Relaxed structures: Sc6GaN7

In Sc6GaN7, one N atom in 21 (site 4 of 4) was replaced by C or S. All runs used one cell of 42 atoms, in which the atoms and the lattice relaxed.

Sc6GaN7 (C2/m), relaxed in r2SCAN:
{"group": "C2/m", "cell": {"a": 10.443, "b": 3.158, "c": 9.495, "beta": 96.1}, "sites": [["Ga", "2d", 0, 0.5, 0.5], ["N", "2a", 0, 0, 0], ["N", "4i", 0.0732, 0.5, 0.2874], ["N", "4i", 0.1382, 0, 0.5684], ["N", "4i", 0.2132, 0.5, 0.8555], ["Sc", "4i", 0.0699, 0, 0.7821], ["Sc", "4i", 0.1429, 0.5, 0.0715], ["Sc", "4i", 0.2146, 0, 0.3589]]}

Sc6GaN7 (C2/m), relaxed in PBEsol:
{"group": "C2/m", "cell": {"a": 10.378, "b": 3.139, "c": 9.441, "beta": 96.16}, "sites": [["Ga", "2d", 0, 0.5, 0.5], ["N", "2a", 0, 0, 0], ["N", "4i", 0.0737, 0.5, 0.2864], ["N", "4i", 0.1387, 0, 0.5687], ["N", "4i", 0.2129, 0.5, 0.8557], ["Sc", "4i", 0.0695, 0, 0.7827], ["Sc", "4i", 0.1431, 0.5, 0.0716], ["Sc", "4i", 0.2153, 0, 0.3586]]}

Sc6GaN7 (C2/m), relaxed in r2SCAN+D3(BJ):
{"group": "C2/m", "cell": {"a": 10.403, "b": 3.146, "c": 9.457, "beta": 96.09}, "sites": [["Ga", "2d", 0, 0.5, 0.5], ["N", "2a", 0, 0, 0], ["N", "4i", 0.0733, 0.5, 0.2875], ["N", "4i", 0.1382, 0, 0.5684], ["N", "4i", 0.2132, 0.5, 0.8556], ["Sc", "4i", 0.0698, 0, 0.7821], ["Sc", "4i", 0.1429, 0.5, 0.0716], ["Sc", "4i", 0.2148, 0, 0.359]]}

C substituting for N (site 4 of 4) in Sc6GaN7 (C2/m), 1 in 21, relaxed in r2SCAN:
{"group": "C2/m", "cell": {"a": 10.453, "b": 9.495, "c": 9.517, "beta": 95.92}, "sites": [["C", "2a", 0, 0, 0], ["Ga", "2d", 0, 0.5, 0.5], ["Ga", "4h", 0, 0.1678, 0.5], ["N", "4g", 0, 0.3346, 0], ["N", "4i", 0.0731, 0.5, 0.2879], ["N", "4i", 0.1391, 0, 0.568], ["N", "4i", 0.2122, 0.5, 0.8548], ["N", "8j", 0.0731, 0.1676, 0.29], ["N", "8j", 0.1386, 0.3338, 0.5688], ["N", "8j", 0.2137, 0.1671, 0.855], ["Sc", "4i", 0.0697, 0, 0.7794], ["Sc", "4i", 0.1433, 0.5, 0.0713], ["Sc", "4i", 0.2149, 0, 0.3589], ["Sc", "8j", 0.0697, 0.3334, 0.7822], ["Sc", "8j", 0.1438, 0.168, 0.0729], ["Sc", "8j", 0.2143, 0.3335, 0.3598]]}

C substituting for N (site 4 of 4) in Sc6GaN7 (C2/m), 1 in 21, relaxed in PBEsol:
{"group": "C2/m", "cell": {"a": 10.391, "b": 9.439, "c": 9.458, "beta": 96.01}, "sites": [["C", "2a", 0, 0, 0], ["Ga", "2d", 0, 0.5, 0.5], ["Ga", "4h", 0, 0.1675, 0.5], ["N", "4g", 0, 0.3346, 0], ["N", "4i", 0.0736, 0.5, 0.2869], ["N", "4i", 0.1394, 0, 0.5683], ["N", "4i", 0.2119, 0.5, 0.8549], ["N", "8j", 0.0736, 0.1674, 0.2888], ["N", "8j", 0.1391, 0.3337, 0.5691], ["N", "8j", 0.2134, 0.1671, 0.855], ["Sc", "4i", 0.0695, 0, 0.7803], ["Sc", "4i", 0.1433, 0.5, 0.0714], ["Sc", "4i", 0.2156, 0, 0.3584], ["Sc", "8j", 0.0694, 0.3334, 0.7827], ["Sc", "8j", 0.144, 0.168, 0.0728], ["Sc", "8j", 0.2149, 0.3334, 0.3593]]}

C substituting for N (site 4 of 4) in Sc6GaN7 (C2/m), 1 in 21, relaxed in r2SCAN+D3(BJ):
{"group": "C2/m", "cell": {"a": 10.413, "b": 9.459, "c": 9.479, "beta": 95.93}, "sites": [["C", "2a", 0, 0, 0], ["Ga", "2d", 0, 0.5, 0.5], ["Ga", "4h", 0, 0.1677, 0.5], ["N", "4g", 0, 0.3346, 0], ["N", "4i", 0.0732, 0.5, 0.2879], ["N", "4i", 0.1389, 0, 0.5679], ["N", "4i", 0.2122, 0.5, 0.8548], ["N", "8j", 0.0732, 0.1675, 0.2899], ["N", "8j", 0.1385, 0.3337, 0.5688], ["N", "8j", 0.2136, 0.167, 0.855], ["Sc", "4i", 0.0696, 0, 0.7795], ["Sc", "4i", 0.1433, 0.5, 0.0714], ["Sc", "4i", 0.2152, 0, 0.3588], ["Sc", "8j", 0.0695, 0.3334, 0.7823], ["Sc", "8j", 0.1439, 0.168, 0.0729], ["Sc", "8j", 0.2146, 0.3334, 0.3598]]}

S substituting for N (site 4 of 4) in Sc6GaN7 (C2/m), 1 in 21, relaxed in r2SCAN:
{"group": "C2/m", "cell": {"a": 10.534, "b": 9.554, "c": 9.568, "beta": 96.02}, "sites": [["Ga", "2d", 0, 0.5, 0.5], ["Ga", "4h", 0, 0.174, 0.5], ["N", "4g", 0, 0.335, 0], ["N", "4i", 0.0731, 0.5, 0.289], ["N", "4i", 0.141, 0, 0.565], ["N", "4i", 0.2116, 0.5, 0.854], ["N", "8j", 0.0736, 0.1677, 0.2903], ["N", "8j", 0.1373, 0.3333, 0.5683], ["N", "8j", 0.2127, 0.1657, 0.8529], ["S", "2a", 0, 0, 0], ["Sc", "4i", 0.0733, 0, 0.7637], ["Sc", "4i", 0.1431, 0.5, 0.0711], ["Sc", "4i", 0.2159, 0, 0.3574], ["Sc", "8j", 0.0688, 0.334, 0.7823], ["Sc", "8j", 0.1519, 0.1784, 0.0793], ["Sc", "8j", 0.2125, 0.334, 0.3619]]}

S substituting for N (site 4 of 4) in Sc6GaN7 (C2/m), 1 in 21, relaxed in PBEsol:
{"group": "C2/m", "cell": {"a": 10.464, "b": 9.491, "c": 9.513, "beta": 96.11}, "sites": [["Ga", "2d", 0, 0.5, 0.5], ["Ga", "4h", 0, 0.1729, 0.5], ["N", "4g", 0, 0.3349, 0], ["N", "4i", 0.0737, 0.5, 0.2879], ["N", "4i", 0.1409, 0, 0.5649], ["N", "4i", 0.2113, 0.5, 0.8543], ["N", "8j", 0.0743, 0.1676, 0.289], ["N", "8j", 0.1378, 0.3333, 0.5687], ["N", "8j", 0.212, 0.1654, 0.853], ["S", "2a", 0, 0, 0], ["Sc", "4i", 0.0726, 0, 0.7644], ["Sc", "4i", 0.1434, 0.5, 0.0715], ["Sc", "4i", 0.2169, 0, 0.3569], ["Sc", "8j", 0.0683, 0.3338, 0.783], ["Sc", "8j", 0.1519, 0.178, 0.079], ["Sc", "8j", 0.2133, 0.3339, 0.3615]]}

S substituting for N (site 4 of 4) in Sc6GaN7 (C2/m), 1 in 21, relaxed in r2SCAN+D3(BJ):
{"group": "C2/m", "cell": {"a": 10.49, "b": 9.514, "c": 9.53, "beta": 96.03}, "sites": [["Ga", "2d", 0, 0.5, 0.5], ["Ga", "4h", 0, 0.1733, 0.5], ["N", "4g", 0, 0.3349, 0], ["N", "4i", 0.0733, 0.5, 0.289], ["N", "4i", 0.1405, 0, 0.5646], ["N", "4i", 0.2115, 0.5, 0.8542], ["N", "8j", 0.0738, 0.1676, 0.2902], ["N", "8j", 0.1373, 0.3333, 0.5684], ["N", "8j", 0.2124, 0.1656, 0.8529], ["S", "2a", 0, 0, 0], ["Sc", "4i", 0.073, 0, 0.7639], ["Sc", "4i", 0.1432, 0.5, 0.0713], ["Sc", "4i", 0.2163, 0, 0.3573], ["Sc", "8j", 0.0686, 0.3339, 0.7824], ["Sc", "8j", 0.1519, 0.1782, 0.0792], ["Sc", "8j", 0.2129, 0.334, 0.3619]]}
